Relaxed structures: InGaPAs

The amount of Ge in strained InGaPAs was varied, by putting it in place of one P atom (next to 4 In) in cells of 32 and 16 atoms. In each cell the atoms and the lattice normal to the strained plane relaxed.

Ge substituting for P (next to 4 In) in InGaPAs (C222), under -2.4% of biaxial strain in the (110) plane (on the ordered crystal's own axes), 12.5% Ge, relaxed in PBE:
{"group": "F222", "cell": {"a": 11.392, "b": 11.984, "c": 22.929}, "sites": [["As", "16k", 0, 0.2468, 0.6358], ["As", "16k", 0.2482, 0.0004, 0.6355], ["Ga", "16k", 0.1238, 0.1233, 0.696], ["Ga", "16k", 0.1258, 0.1259, 0.1935], ["Ge", "4a", 0, 0, 0], ["In", "16k", 0.1247, 0.1269, 0.933], ["In", "16k", 0.1257, 0.1248, 0.4356], ["P", "4b", 0, 0, 0.5], ["P", "4c", 0.25, 0.25, 0.25], ["P", "4d", 0.25, 0.25, 0.75], ["P", "8g", 0, 0, 0.2476], ["P", "8h", 0.25, 0.25, 0.5005]]}

Ge substituting for P (next to 4 In) in InGaPAs (C222), under -2.4% of biaxial strain in the (110) plane (on the ordered crystal's own axes), 25% Ge, relaxed in PBE:
{"group": "I222", "cell": {"a": 5.696, "b": 6.027, "c": 22.929}, "sites": [["As", "4j", 0, 0.5, 0.137], ["As", "4j", 0, 0.5, 0.3639], ["Ga", "8k", 0.248, 0.2466, 0.1952], ["Ge", "2a", 0, 0, 0], ["In", "8k", 0.2488, 0.2458, 0.4336], ["P", "2c", 0, 0, 0.5], ["P", "4i", 0, 0, 0.2512]]}
